Relaxed structures: CaAs2

Films of CaAs2 with (010) faces were cut to different thicknesses. Each has the bulk's composition, and bare surfaces. The in-plane lattice was held at the bulk's, and all atoms relaxed.

CaAs2 (Pnma), relaxed in PBEsol:
{"group": "Pnma", "cell": {"a": 6.785, "b": 3.768, "c": 10.364}, "sites": [["As", "4c", 0.1283, 0.25, 0.5848], ["As", "4c", 0.1655, 0.25, 0.1731], ["Ca", "4c", 0.1808, 0.25, 0.8788]]}

The (010) surface of CaAs2 (Pnma), 3.8 Å film, relaxed in r2SCAN:
12
Lattice="10.5753 0 0 0 6.9544 0 0 0 14.89" pbc="T T F"
As 1.333 1.233 6.275
As 3.954 4.71 6.275
As 6.131 0.676 6.961
As 9.732 4.153 6.961
Ca 9.027 1.22 7.188
Ca 6.835 4.698 7.188
Ca 3.74 2.257 7.702
Ca 1.548 5.734 7.702
As 0.844 2.801 7.929
As 4.444 6.278 7.929
As 6.621 2.245 8.615
As 9.242 5.722 8.615

The (010) surface of CaAs2 (Pnma), 3.8 Å film, relaxed in PBEsol:
12
Lattice="10.3634 0 0 0 6.7847 0 0 0 14.89" pbc="T T F"
As 1.558 1.173 6.427
As 3.624 4.565 6.427
As 5.99 0.668 6.879
Ca 8.945 1.148 6.871
As 9.555 4.06 6.879
Ca 6.6 4.54 6.871
Ca 3.763 2.245 8.019
As 0.808 2.725 8.011
Ca 1.419 5.637 8.019
As 4.374 6.117 8.011
As 6.74 2.22 8.463
As 8.806 5.612 8.463

The (010) surface of CaAs2 (Pnma), 5.7 Å film, relaxed in r2SCAN:
18
Lattice="10.5753 0 0 0 6.9544 0 0 0 16.7799" pbc="T T F"
As 2.09 1.406 6.335
As 6.419 1.574 6.324
As 3.197 4.883 6.335
As 9.444 5.052 6.324
Ca 9.398 1.219 6.386
Ca 6.465 4.696 6.386
Ca 4.272 1.306 8.39
As 0.945 1.574 8.39
As 7.251 2.455 8.39
Ca 1.016 4.783 8.39
As 4.343 5.051 8.39
As 8.612 5.932 8.39
Ca 9.398 1.219 10.394
As 2.09 1.406 10.445
Ca 6.465 4.696 10.394
As 3.197 4.883 10.445
As 6.419 1.574 10.456
As 9.444 5.052 10.456

The (010) surface of CaAs2 (Pnma), 5.7 Å film, relaxed in PBEsol:
18
Lattice="10.3634 0 0 0 6.7847 0 0 0 16.7799" pbc="T T F"
As 2.108 1.359 6.315
As 6.297 1.502 6.327
As 3.074 4.751 6.315
As 9.248 4.895 6.327
Ca 9.246 1.224 6.373
Ca 6.299 4.616 6.373
Ca 4.207 1.306 8.39
As 0.968 1.511 8.39
As 7.147 2.412 8.39
Ca 0.975 4.698 8.39
As 4.214 4.903 8.39
As 8.398 5.804 8.39
Ca 9.246 1.224 10.407
Ca 6.299 4.616 10.407
As 2.108 1.359 10.465
As 6.297 1.502 10.453
As 3.074 4.751 10.465
As 9.248 4.895 10.453

The (010) surface of CaAs2 (Pnma), 7.6 Å film, relaxed in r2SCAN:
24
Lattice="10.5753 0 0 0 6.9544 0 0 0 18.6699" pbc="T T F"
As 1.149 0.618 6.301
As 4.139 4.095 6.301
As 6.186 2.444 6.4
As 9.677 5.921 6.4
Ca 9.142 1.956 6.627
Ca 6.721 5.433 6.627
Ca 3.961 1.702 8.234
Ca 1.326 5.18 8.234
As 0.965 1.986 8.284
As 4.322 5.463 8.284
As 7.147 2.953 8.562
As 8.716 6.431 8.562
As 1.859 0.524 10.108
As 3.429 4.001 10.108
As 6.253 1.491 10.386
Ca 9.249 1.775 10.436
As 9.61 4.969 10.386
Ca 6.614 5.252 10.436
Ca 3.854 1.522 12.043
Ca 1.433 4.999 12.043
As 0.898 1.033 12.27
As 4.389 4.511 12.27
As 6.437 2.86 12.369
As 9.426 6.337 12.369

The (010) surface of CaAs2 (Pnma), 7.6 Å film, relaxed in PBEsol:
24
Lattice="10.3634 0 0 0 6.7847 0 0 0 18.6699" pbc="T T F"
As 1.17 0.539 6.297
As 4.012 3.932 6.297
As 6.101 2.356 6.386
As 9.444 5.748 6.386
Ca 9.047 2.028 6.591
Ca 6.498 5.42 6.591
Ca 3.964 1.616 8.268
As 1.026 1.871 8.31
Ca 1.218 5.008 8.268
As 4.156 5.264 8.31
As 7.073 2.996 8.521
As 8.472 6.389 8.521
As 1.891 0.396 10.148
As 3.29 3.788 10.148
As 6.208 1.521 10.36
Ca 9.146 1.777 10.402
As 9.337 4.913 10.36
Ca 6.399 5.169 10.402
Ca 3.865 1.364 12.079
Ca 1.316 4.757 12.079
As 0.92 1.036 12.283
As 4.262 4.429 12.283
As 6.352 2.853 12.373
As 9.193 6.245 12.373

The (010) surface of CaAs2 (Pnma), 9.4 Å film, relaxed in r2SCAN:
30
Lattice="10.5753 0 0 0 6.9544 0 0 0 20.5599" pbc="T T F"
As 1.206 0.392 6.315
As 6.134 2.214 6.326
As 4.082 3.869 6.315
As 9.729 5.691 6.326
Ca 9.162 1.713 6.565
Ca 6.701 5.19 6.565
As 1.021 1.828 8.254
As 4.266 5.305 8.254
Ca 4.01 1.687 8.382
Ca 1.278 5.164 8.382
As 7.154 2.665 8.485
As 8.709 6.142 8.485
As 1.87 0.571 10.28
As 6.35 1.113 10.28
Ca 9.354 1.486 10.28
As 3.417 4.049 10.28
As 9.512 4.59 10.28
Ca 6.509 4.963 10.28
As 7.154 2.665 12.074
As 8.709 6.142 12.074
Ca 4.01 1.687 12.178
Ca 1.278 5.164 12.178
As 1.021 1.828 12.306
As 4.266 5.305 12.306
Ca 9.162 1.713 13.995
Ca 6.701 5.19 13.995
As 1.206 0.392 14.245
As 6.134 2.214 14.234
As 4.082 3.869 14.245
As 9.729 5.691 14.234

The (010) surface of CaAs2 (Pnma), 9.4 Å film, relaxed in PBEsol:
30
Lattice="10.3634 0 0 0 6.7847 0 0 0 20.5599" pbc="T T F"
As 1.195 0.274 6.29
As 6.091 2.142 6.325
As 3.986 3.667 6.29
As 9.454 5.534 6.325
Ca 9.077 1.813 6.546
Ca 6.468 5.206 6.546
As 1.13 1.7 8.256
As 4.051 5.092 8.256
Ca 4.057 1.58 8.4
Ca 1.125 4.973 8.4
As 7.107 2.746 8.481
As 8.438 6.139 8.481
As 1.962 0.396 10.28
As 6.399 1.151 10.28
Ca 9.31 1.518 10.28
As 3.22 3.789 10.28
As 9.146 4.544 10.28
Ca 6.235 4.91 10.28
As 7.107 2.746 12.079
As 8.438 6.139 12.079
Ca 4.057 1.58 12.16
Ca 1.125 4.973 12.16
As 1.13 1.7 12.304
As 4.051 5.092 12.304
Ca 9.077 1.813 14.014
Ca 6.468 5.206 14.014
As 6.091 2.142 14.235
As 9.454 5.534 14.235
As 1.195 0.274 14.27
As 3.986 3.667 14.27
